Relaxed structures: Ta3Nb2C5

The amount of B in Ta3Nb2C5 was varied, by putting it in place of one C atom (next to 6 Nb) in cells of 30 and 10 atoms. In each cell the atoms and the lattice relaxed.

Ta3Nb2C5 (R-3m), relaxed in PBEsol (VASP):
{"group": "R-3m", "cell": {"a": 3.143, "c": 38.496}, "sites": [["C", "3b", 0, 0, 0.5], ["C", "6c", 0, 0, 0.0996], ["C", "6c", 0, 0, 0.3], ["Nb", "6c", 0, 0, 0.1999], ["Ta", "3a", 0, 0, 0], ["Ta", "6c", 0, 0, 0.4]]}

B substituting for C (next to 6 Nb) in Ta3Nb2C5 (R-3m), 6.67% B, relaxed in PBEsol (VASP):
{"group": "C2/m", "cell": {"a": 5.454, "b": 9.448, "c": 12.984, "beta": 98.04}, "sites": [["B", "2d", 0, 0.5, 0.5], ["C", "4h", 0, 0.1667, 0.5], ["C", "4i", 0.1007, 0, 0.2981], ["C", "4i", 0.2, 0.5, 0.0997], ["C", "8j", 0.0988, 0.3339, 0.2981], ["C", "8j", 0.2, 0.1667, 0.0998], ["Nb", "4i", 0.1963, 0, 0.6007], ["Nb", "8j", 0.2022, 0.3315, 0.6008], ["Ta", "2a", 0, 0, 0], ["Ta", "4g", 0, 0.3331, 0], ["Ta", "4i", 0.1004, 0.5, 0.8008], ["Ta", "8j", 0.1, 0.1666, 0.8004]]}

B substituting for C (next to 6 Nb) in Ta3Nb2C5 (R-3m), 20% B, relaxed in PBEsol (VASP):
10
Lattice="-1.5803 2.7371 0 1.5803 2.7371 0 -1.5803 -0.9124 -12.9096" pbc="T T T"
C -1.58 2.737 -11.628
Ta -1.58 0.912 -10.355
C 0 1.825 -9.085
Nb -1.58 2.737 -7.793
B -1.58 0.912 -6.455
Nb 0 1.825 -5.116
C -1.58 2.737 -3.825
Ta 0 3.65 -2.555
C 0 1.825 -1.281
Ta 0 0 0
